Relaxed structures: SeO2

Shear strain was applied to SeO2 between [110] and [001]. The strain is the decrease of the right angle between them, in hundredths of a radian. Only the atoms relaxed in the strained cells.

SeO2 (P42/mbc), relaxed in r2SCAN+D3(BJ) (VASP):
{"group": "P4_2/mbc", "cell": {"a": 8.288, "c": 5.068}, "sites": [["O", "8g", 0.1372, 0.3628, 0.25], ["O", "8h", 0.0599, 0.8273, 0], ["Se", "8h", 0.1348, 0.2074, 0]]}

SeO2 (P42/mbc), relaxed in rev-vdW-DF2 (VASP):
{"group": "P4_2/mbc", "cell": {"a": 8.3, "c": 5.126}, "sites": [["O", "8g", 0.1325, 0.3675, 0.25], ["O", "8h", 0.0647, 0.8275, 0], ["Se", "8h", 0.1321, 0.2091, 0]]}

SeO2 (P42/mbc), +2.25% shear strain between [110] and [001], relaxed in r2SCAN+D3(BJ) (VASP):
{"group": "C2/c", "cell": {"a": 11.725, "b": 11.724, "c": 5.069, "beta": 91.29}, "sites": [["O", "4e", 0, 0.1372, 0.25], ["O", "4e", 0, 0.1374, 0.75], ["O", "8f", 0.1337, 0.3065, 0.0029], ["O", "8f", 0.1372, 0.4966, 0.7422], ["O", "8f", 0.1936, 0.1338, 0.5092], ["Se", "8f", 0.0789, 0.2138, 0.5038], ["Se", "8f", 0.2136, 0.4211, 0.0023]]}

SeO2 (P42/mbc), +2.25% shear strain between [110] and [001], relaxed in rev-vdW-DF2 (VASP):
{"group": "C2/c", "cell": {"a": 11.738, "b": 11.738, "c": 5.126, "beta": 91.29}, "sites": [["O", "4e", 0, 0.1324, 0.25], ["O", "4e", 0, 0.1326, 0.75], ["O", "8f", 0.1313, 0.3039, 0.0035], ["O", "8f", 0.1324, 0.4959, 0.7413], ["O", "8f", 0.1961, 0.1314, 0.5099], ["Se", "8f", 0.0794, 0.2115, 0.5039], ["Se", "8f", 0.2114, 0.4206, 0.0027]]}

SeO2 (P42/mbc), +4.5% shear strain between [110] and [001], relaxed in r2SCAN+D3(BJ) (VASP):
{"group": "C2/c", "cell": {"a": 11.727, "b": 11.724, "c": 5.07, "beta": 92.58}, "sites": [["O", "4e", 0, 0.137, 0.25], ["O", "4e", 0, 0.1375, 0.75], ["O", "8f", 0.1336, 0.3067, 0.0021], ["O", "8f", 0.1374, 0.4939, 0.7325], ["O", "8f", 0.1936, 0.1339, 0.5179], ["Se", "8f", 0.0788, 0.2138, 0.5076], ["Se", "8f", 0.2137, 0.4212, 0.0017]]}

SeO2 (P42/mbc), +4.5% shear strain between [110] and [001], relaxed in rev-vdW-DF2 (VASP):
{"group": "C2/c", "cell": {"a": 11.741, "b": 11.738, "c": 5.127, "beta": 92.58}, "sites": [["O", "4e", 0, 0.1322, 0.25], ["O", "4e", 0, 0.1325, 0.75], ["O", "8f", 0.131, 0.304, 0.0044], ["O", "8f", 0.1324, 0.4927, 0.7325], ["O", "8f", 0.1962, 0.1314, 0.5191], ["Se", "8f", 0.0793, 0.2115, 0.5079], ["Se", "8f", 0.2113, 0.4207, 0.0039]]}

SeO2 (P42/mbc), +6.75% shear strain between [110] and [001], relaxed in r2SCAN+D3(BJ) (VASP):
{"group": "C2/c", "cell": {"a": 11.731, "b": 11.724, "c": 5.072, "beta": 93.87}, "sites": [["O", "4e", 0, 0.1364, 0.25], ["O", "4e", 0, 0.1371, 0.75], ["O", "8f", 0.1332, 0.3067, 0.9983], ["O", "8f", 0.1369, 0.4921, 0.7226], ["O", "8f", 0.1938, 0.1338, 0.5262], ["Se", "8f", 0.0787, 0.2135, 0.5114], ["Se", "8f", 0.2133, 0.4214, 0.9993]]}

SeO2 (P42/mbc), +6.75% shear strain between [110] and [001], relaxed in rev-vdW-DF2 (VASP):
{"group": "C2/c", "cell": {"a": 11.744, "b": 11.738, "c": 5.129, "beta": 93.87}, "sites": [["O", "4e", 0, 0.1322, 0.25], ["O", "4e", 0, 0.1324, 0.75], ["O", "8f", 0.1308, 0.3042, 0.002], ["O", "8f", 0.1325, 0.4903, 0.7225], ["O", "8f", 0.1963, 0.1315, 0.5279], ["Se", "8f", 0.0792, 0.2116, 0.5119], ["Se", "8f", 0.2112, 0.4208, 0.0026]]}
